Relaxed structures: MgSnSSe

Hydrostatic pressure was applied to MgSnSSe. The atoms and the lattice relaxed at each pressure.

MgSnSSe (P-6m2), unstable to distortion according to a learned potential, relaxed in rev-vdW-DF2 (VASP):
{"group": "P-6m2", "cell": {"a": 4.054, "c": 17.543}, "sites": [["Mg", "2i", "2/3", "1/3", 0.1285], ["S", "2g", 0, 0, 0.1184], ["Se", "2i", "2/3", "1/3", 0.2977], ["Sn", "2g", 0, 0, 0.3829]]}

MgSnSSe (P-6m2), at 1.5 GPa, relaxed in rev-vdW-DF2 (VASP):
{"group": "P-6m2", "cell": {"a": 4.013, "c": 16.668}, "sites": [["Mg", "2i", "2/3", "1/3", 0.1247], ["S", "2g", 0, 0, 0.1114], ["Se", "2i", "2/3", "1/3", 0.2959], ["Sn", "2g", 0, 0, 0.3859]]}

MgSnSSe (P-6m2), at 3 GPa, relaxed in rev-vdW-DF2 (VASP):
{"group": "P-6m2", "cell": {"a": 3.976, "c": 16.225}, "sites": [["Mg", "2i", "2/3", "1/3", 0.1233], ["S", "2g", 0, 0, 0.1079], ["Se", "2i", "2/3", "1/3", 0.2948], ["Sn", "2g", 0, 0, 0.3876]]}

MgSnSSe (P-6m2), at 4.5 GPa, relaxed in rev-vdW-DF2 (VASP):
{"group": "P-6m2", "cell": {"a": 3.939, "c": 15.909}, "sites": [["Mg", "2i", "2/3", "1/3", 0.1233], ["S", "2g", 0, 0, 0.1042], ["Se", "2i", "2/3", "1/3", 0.2941], ["Sn", "2g", 0, 0, 0.3894]]}

MgSnSSe (P-6m2), at 6 GPa, relaxed in rev-vdW-DF2 (VASP):
{"group": "P-6m2", "cell": {"a": 3.891, "c": 15.719}, "sites": [["Mg", "2i", "2/3", "1/3", 0.1256], ["S", "2g", 0, 0, 0.0982], ["Se", "2i", "2/3", "1/3", 0.294], ["Sn", "2g", 0, 0, 0.392]]}
